Monoclinic InGa5TeSe5 from first principles

The starting structure is that of GaSe (R3m), with 1/6 of the Se replaced by Te and 1/6 of the Ga replaced by In in one ordered arrangement.

Structure relaxed by r2SCAN+D3(BJ) in the program VASP. Also run on that structure: the hybrid HSE06+D3(BJ) (VASP) and rMS-RPBEl (VASP). Relaxed separately: rev-vdW-DF2 (VASP).

Computing times, on virtual CPUs of a shared AMD EPYC server
Method | k-points | One run
r2SCAN+D3(BJ) (VASP) | 6×6×6 | not given
r2SCAN+D3(BJ) (GPAW) | 6×6×6 | 18 min on 8 CPUs
rev-vdW-DF2 (VASP) | 6×6×6 | not given
r2SCAN+rVV10 (VASP) | 6×6×6 | not given
rMS-RPBEl (VASP) | 6×6×6 | not given
HSE06+D3(BJ) (VASP) | 4×4×4 | not given
One run is the wall time to compute the 12-atom cell from scratch, at fixed geometry with those k-points, plus any analysis of its bands, orbitals and charges, which differs between methods.

Spin-orbit coupling is left out of the properties listed below, though the crystal holds Te. rMS-RPBEl is a regularised meta-GGA “made simple”, meant for molecules on metals. rMS-RPBEl typically makes a semiconductor's gap 0.8 eV too narrow.

The crystal is monoclinic (Cm). Its primitive cell in extended XYZ format, in Å:
12
Lattice="0 -3.8551 0 -8.3159 1.9276 -0.0786 -1.2422 1.9276 -9.9079" pbc="T T T"
Ga -7.128 -1.928 -0.302
Ga -1.645 -1.928 -3.18
Ga -7.536 0 -3.554
Ga -2.184 0 -6.398
Ga -2.46 1.928 -9.758
Se -6.328 -1.928 -2.608
Se -2.597 0 -1.925
Se -6.468 0 -5.735
Se -3.147 -1.928 -5.167
Se -3.457 0 -8.527
In -7.923 1.928 -6.748
Te -6.84 1.928 -9.325

Band gap (eV): r2SCAN+D3(BJ) gives 1.12, HSE06+D3(BJ) gives 1.50, rev-vdW-DF2 gives 0.41, rMS-RPBEl gives 0.98
Formation energy (eV/atom): r2SCAN+D3(BJ) gives −0.613, rev-vdW-DF2 gives −0.494
Volume per atom (Å³): r2SCAN+D3(BJ) gives 26.44, rev-vdW-DF2 gives 26.83
Harmonic-mean electron mass (m_e): r2SCAN+D3(BJ) gives 0.141, rev-vdW-DF2 gives 0.082
Harmonic-mean hole mass (m_e): r2SCAN+D3(BJ) gives 0.29, rev-vdW-DF2 gives 0.14

In r2SCAN+D3(BJ) the gap is direct; the valence edge is mainly Se p; the conduction edge is mainly Ga s and Se s.